Relaxed structures: FeGaGe

Films of FeGaGe with (010) faces were cut to different thicknesses. Each has the bulk's composition, and bare surfaces. Indices refer to the conventional cell of the ordered crystal (Fddd). The in-plane lattice was held at the bulk's, and all atoms relaxed.

FeGaGe (Fddd), spin-polarized, relaxed in r2SCAN:
{"group": "Fddd", "origin": 2, "cell": {"a": 4.809, "b": 8.564, "c": 16.615}, "sites": [["Fe", "16g", 0.125, 0.125, 0.4978], ["Ga", "16f", 0.125, 0.2866, 0.625], ["Ge", "16g", 0.125, 0.125, 0.0462]]}

The (010) surface of FeGaGe (Fddd), 4.3 Å film, spin-polarized, relaxed in r2SCAN:
12
Lattice="8.6513 0.0031 0 -1.3383 4.6191 0 0 0 16.638" pbc="T T F"
Ga -0.669 2.31 6.792
Ge 2.001 1.843 7.03
Ge 5.312 2.779 7.03
Fe 6.281 0.557 7.307
Fe 1.032 4.065 7.307
Ga 0 0 7.82
Ga 4.326 0.002 8.818
Fe 1.956 0.556 9.331
Fe 5.357 4.067 9.331
Ge 6.326 1.845 9.608
Ge 0.987 2.778 9.608
Ga 3.657 2.311 9.846

The (010) surface of FeGaGe (Fddd), 4.3 Å film, spin-polarized, relaxed in PBEsol:
12
Lattice="8.5226 0 0 -1.32 4.556 0 0 0 16.638" pbc="T T F"
Ga -0.66 2.278 6.697
Ge 2.142 1.863 7.121
Ge 5.06 2.693 7.121
Fe 6.274 0.589 7.336
Fe 0.928 3.967 7.336
Ga 0 0 8.028
Ga 4.261 0 8.61
Fe 2.013 0.589 9.302
Fe 5.19 3.968 9.302
Ge 6.403 1.863 9.517
Ge 0.799 2.693 9.517
Ga 3.601 2.278 9.941

The (010) surface of FeGaGe (Fddd), 6.4 Å film, spin-polarized, relaxed in r2SCAN:
18
Lattice="8.6513 0.0031 0 -1.3383 4.6191 0 0 0 18.7691" pbc="T T F"
Ga -0.669 2.31 6.695
Ge 2.095 1.846 7.114
Ge 5.218 2.776 7.114
Fe 6.334 0.586 7.285
Fe 0.979 4.037 7.285
Ga 0 0 7.861
Ga 4.326 0.002 8.584
Fe 2.067 0.599 9.385
Ge 6.668 1.932 9.385
Ge 0.645 2.69 9.385
Fe 5.246 4.023 9.385
Ga 3.657 2.311 10.185
Ga 0 0 10.908
Fe 1.647 1.731 11.485
Fe 5.666 2.891 11.485
Ge 5.894 0.443 11.655
Ge 1.419 4.179 11.655
Ga -0.669 2.31 12.074

The (010) surface of FeGaGe (Fddd), 6.4 Å film, spin-polarized, relaxed in PBEsol:
18
Lattice="8.5226 0 0 -1.32 4.556 0 0 0 18.7691" pbc="T T F"
Ga -0.66 2.278 6.602
Ge 2.178 1.806 7.166
Ge 5.024 2.75 7.166
Fe 6.268 0.639 7.361
Fe 0.935 3.917 7.361
Ga 0 0 7.851
Ga 4.261 0 8.53
Fe 2.018 0.585 9.385
Ge 6.583 1.907 9.385
Ge 0.62 2.649 9.385
Fe 5.184 3.971 9.385
Ga 3.601 2.278 10.239
Ga 0 0 10.918
Fe 1.564 1.745 11.408
Fe 5.639 2.811 11.408
Ge 5.716 0.362 11.603
Ge 1.486 4.194 11.603
Ga -0.66 2.278 12.167

The (010) surface of FeGaGe (Fddd), 8.5 Å film, spin-polarized, relaxed in r2SCAN:
24
Lattice="8.6513 0.0031 0 -1.3383 4.6191 0 0 0 20.9001" pbc="T T F"
Ga -0.669 2.31 6.675
Ge 2.073 1.815 7.12
Ge 5.24 2.807 7.12
Fe 6.329 0.607 7.287
Fe 0.984 4.015 7.287
Ga 0 0 7.804
Ga 4.326 0.002 8.494
Fe 2.071 0.565 9.381
Ge 6.704 1.958 9.391
Ge 0.609 2.664 9.391
Fe 5.242 4.058 9.381
Ga 3.657 2.311 10.13
Ga 0 0 10.77
Ge 5.604 0.356 11.509
Fe 1.586 1.746 11.519
Fe 5.727 2.876 11.519
Ge 1.709 4.266 11.509
Ga -0.669 2.31 12.406
Ga 3.657 2.311 13.096
Fe 5.979 1.707 13.613
Fe 1.334 2.915 13.613
Ge 1.584 0.496 13.78
Ge 5.729 4.126 13.78
Ga 4.326 0.002 14.225

The (010) surface of FeGaGe (Fddd), 8.5 Å film, spin-polarized, relaxed in PBEsol:
24
Lattice="8.5226 0 0 -1.32 4.556 0 0 0 20.9001" pbc="T T F"
Ga -0.66 2.278 6.589
Ge 2.14 1.781 7.192
Ge 5.063 2.775 7.192
Fe 6.277 0.661 7.365
Fe 0.925 3.895 7.365
Ga 0 0 7.869
Ga 4.261 0 8.468
Fe 2.019 0.539 9.377
Ge 6.597 1.95 9.437
Ge 0.606 2.606 9.437
Fe 5.184 4.017 9.377
Ga 3.601 2.278 10.121
Ga 0 0 10.779
Ge 5.527 0.328 11.463
Fe 1.583 1.739 11.523
Fe 5.62 2.817 11.523
Ge 1.676 4.228 11.463
Ga -0.66 2.278 12.432
Ga 3.601 2.278 13.031
Fe 5.846 1.617 13.536
Fe 1.356 2.939 13.536
Ge 1.462 0.497 13.709
Ge 5.741 4.059 13.709
Ga 4.261 0 14.311
